Relaxed structures: Si3CGe2

In Si3CGe2, one Si atom in 12 (next to 1 C) was replaced by B, Ga or Sb. All runs used one cell of 24 atoms, in which the atoms and the lattice relaxed.

B substituting for Si (next to 1 C) in Si3CGe2 (P3m1), 1 in 12, relaxed in PBEsol (VASP):
{"group": "P3m1", "cell": {"a": 7.132, "c": 9.041}, "sites": [["B", "1a", 0, 0, 0.3774], ["C", "1a", 0, 0, 0.5586], ["C", "3d", 0.5001, 0.0003, 0.5772], ["Ge", "1b", "1/3", "2/3", 0.2593], ["Ge", "1c", "2/3", "1/3", 0.9067], ["Ge", "3d", 0.1643, 0.3287, 0.8931], ["Ge", "3d", 0.298, 0.149, 0.2728], ["Si", "1b", "1/3", "2/3", 0.9988], ["Si", "1c", "2/3", "1/3", 0.6402], ["Si", "3d", 0.1642, 0.3285, 0.631], ["Si", "3d", 0.3283, 0.1641, 0.0121], ["Si", "3d", 0.5034, 0.0069, 0.3667]]}

Ga substituting for Si (next to 1 C) in Si3CGe2 (P3m1), 1 in 12, relaxed in PBEsol (VASP):
{"group": "P3m1", "cell": {"a": 7.233, "c": 9.178}, "sites": [["C", "1a", 0, 0, 0.5927], ["C", "3d", 0.502, 0.004, 0.5773], ["Ga", "1a", 0, 0, 0.3749], ["Ge", "1b", "1/3", "2/3", 0.2657], ["Ge", "1c", "2/3", "1/3", 0.8928], ["Ge", "3d", 0.1684, 0.3368, 0.8996], ["Ge", "3d", 0.3365, 0.1683, 0.2567], ["Si", "1b", "1/3", "2/3", 0.0084], ["Si", "1c", "2/3", "1/3", 0.6347], ["Si", "3d", 0.1646, 0.3291, 0.6399], ["Si", "3d", 0.3355, 0.1678, 0.0004], ["Si", "3d", 0.501, 0.002, 0.3698]]}

Sb substituting for Si (next to 1 C) in Si3CGe2 (P3m1), 1 in 12, relaxed in PBEsol (VASP):
{"group": "P3m1", "cell": {"a": 7.366, "c": 9.122}, "sites": [["C", "1a", 0, 0, 0.5976], ["C", "3d", 0.5003, 0.0006, 0.5818], ["Ge", "1b", "1/3", "2/3", 0.2665], ["Ge", "1c", "2/3", "1/3", 0.8917], ["Ge", "3d", 0.1684, 0.3367, 0.9018], ["Ge", "3d", 0.367, 0.1835, 0.2553], ["Sb", "1a", 0, 0, 0.3584], ["Si", "1b", "1/3", "2/3", 0.0065], ["Si", "1c", "2/3", "1/3", 0.6324], ["Si", "3d", 0.005, 0.5025, 0.3745], ["Si", "3d", 0.1677, 0.3355, 0.64], ["Si", "3d", 0.3364, 0.1682, 0.9956]]}
